Relaxed structures: CdHg5Se2Te4

One point defect at a time was put into CdHg5Se2Te4: Se vacancy (next to 4 Hg); Te vacancy (site 1 of 4); Te-on-Hg antisite (site 3 of 5). The perfect cell has 36 atoms. Its lattice was held, and the atoms relaxed.

CdHg5Se2Te4 (Cm), relaxed in PBEsol:
{"group": "Cm", "cell": {"a": 14.959, "b": 4.521, "c": 12.722, "beta": 115.13}, "sites": [["Cd", "2a", 0.3357, 0, 0.6529], ["Hg", "2a", 0.0075, 0, 0.0092], ["Hg", "2a", 0.1691, 0.5, 0.3334], ["Hg", "2a", 0.1704, 0.5, 0.8331], ["Hg", "2a", 0.3228, 0, 0.1691], ["Hg", "2a", 0.4939, 0.5, 0.5013], ["Se", "2a", 0.166, 0, 0.215], ["Se", "2a", 0.3314, 0.5, 0.5379], ["Te", "2a", 0.0004, 0.5, 0.8737], ["Te", "2a", 0.1699, 0, 0.7036], ["Te", "2a", 0.3347, 0.5, 0.0466], ["Te", "2a", 0.4983, 0, 0.3743]]}

A neutral Se vacancy (next to 4 Hg) in CdHg5Se2Te4 (Cm), 36-atom cell, relaxed in PBEsol:
35
Lattice="-7.4794 -6.782 -0.012 -7.4794 6.782 -0.012 5.421 0 -11.5088" pbc="T T T"
Hg -9.328 0 -10.927
Te -2.769 0 -10.054
Te -2.882 -4.391 -10.047
Te -2.882 4.391 -10.047
Hg 1.714 -2.291 -9.703
Hg 1.714 2.291 -9.703
Hg -5.514 0 -9.567
Te -6.278 -2.265 -8.094
Te 1.239 0 -8.115
Te -6.278 2.265 -8.094
Cd -1.573 -4.511 -7.534
Cd -1.502 0 -7.505
Cd -1.573 4.511 -7.534
Se -2.21 -2.259 -6.21
Se -9.559 0 -6.184
Se -2.21 2.259 -6.21
Hg -12.193 0 -5.814
Hg -4.891 -2.14 -5.647
Hg -4.891 2.14 -5.647
Te -5.502 -4.546 -4.283
Te -5.502 4.546 -4.283
Hg -8.224 -4.062 -4.081
Hg -8.224 4.062 -4.081
Te -5.349 0 -3.96
Hg -8.141 0 -3.856
Hg -1.884 0 -2.81
Se -8.94 -2.183 -2.405
Se -8.94 2.183 -2.405
Hg -4.112 -4.338 -1.799
Hg -4.112 4.338 -1.799
Te -4.684 -1.877 -0.74
Te -4.684 1.877 -0.74
Te -12.229 0 -0.553
Hg -7.374 -2.239 -0.15
Hg -7.374 2.239 -0.15

A neutral Te vacancy (site 1 of 4) in CdHg5Se2Te4 (Cm), 36-atom cell, relaxed in PBEsol:
35
Lattice="-7.4794 -6.782 -0.012 -7.4794 6.782 -0.012 5.421 0 -11.5088" pbc="T T T"
Te -2.723 -4.518 -10.097
Te -2.723 4.518 -10.097
Te -2.845 0 -10.008
Hg -5.686 0 -9.595
Hg -5.483 -4.441 -9.549
Hg -5.483 4.441 -9.549
Te 1.283 0 -8.14
Te -6.183 -2.231 -7.991
Te -6.183 2.231 -7.991
Cd -1.478 -4.453 -7.522
Cd -1.45 0 -7.492
Cd -1.478 4.453 -7.522
Se -2.122 -2.229 -6.185
Se -9.521 0 -6.243
Se -2.122 2.229 -6.185
Hg -12.181 0 -5.799
Hg -4.741 -1.373 -5.547
Hg -4.741 1.373 -5.547
Te -5.293 -4.226 -4.562
Te -5.293 4.226 -4.562
Hg -8.016 -4.513 -4.056
Hg -8.016 4.513 -4.056
Hg -8.811 0 -3.685
Se -1.174 0 -2.591
Se -8.796 -2.32 -2.499
Se -8.796 2.32 -2.499
Hg -4.001 -4.485 -2.11
Hg -4.001 4.485 -2.11
Hg -3.542 0 -1.541
Te -12.191 0 -0.66
Te -4.753 -2.276 -0.529
Te -4.753 2.276 -0.529
Hg -7.58 -2.181 -0.09
Hg -0.004 0 -0.146
Hg -7.58 2.181 -0.09

A neutral Te-on-Hg antisite (site 3 of 5) in CdHg5Se2Te4 (Cm), 36-atom cell, relaxed in PBEsol:
36
Lattice="-7.4794 -6.782 -0.012 -7.4794 6.782 -0.012 5.421 0 -11.5088" pbc="T T T"
Te -2.778 0.054 -10.068
Te -2.747 -4.479 -10
Te -2.738 4.513 -10.034
Hg -5.557 -0.07 -9.776
Hg 1.986 -2.187 -9.602
Hg 1.956 2.271 -9.541
Te -6.351 2.21 -8.289
Te -6.173 -2.213 -8.102
Te 1.241 0.002 -8.09
Cd -8.918 -2.147 -7.526
Cd -1.538 -0.056 -7.53
Cd -1.585 -4.455 -7.397
Te -4.307 1.527 -6.324
Se -9.614 0.035 -6.173
Se -1.604 2.308 -6.201
Se -2.059 -2.217 -6.082
Hg -4.686 -2.394 -5.741
Hg -4.793 6.6 -5.696
Te -5.484 4.22 -4.51
Te -5.405 -4.626 -4.281
Te -5.51 -0.111 -4.285
Hg -8.367 0.144 -3.809
Hg -8.127 -4.393 -3.665
Hg -0.591 -2.013 -3.743
Se -8.791 2.389 -2.461
Se -8.839 -2.148 -2.446
Se -1.367 0.12 -2.384
Hg -4.036 4.552 -2.194
Hg -3.968 0.084 -1.873
Hg -11.363 2.296 -1.931
Te -12.299 -0.02 -0.676
Te -4.789 -2.236 -0.547
Te -4.731 2.369 -0.52
Hg -7.583 -2.225 -0.07
Hg -7.5 2.268 -0.135
Hg -0.091 0.026 -0.013
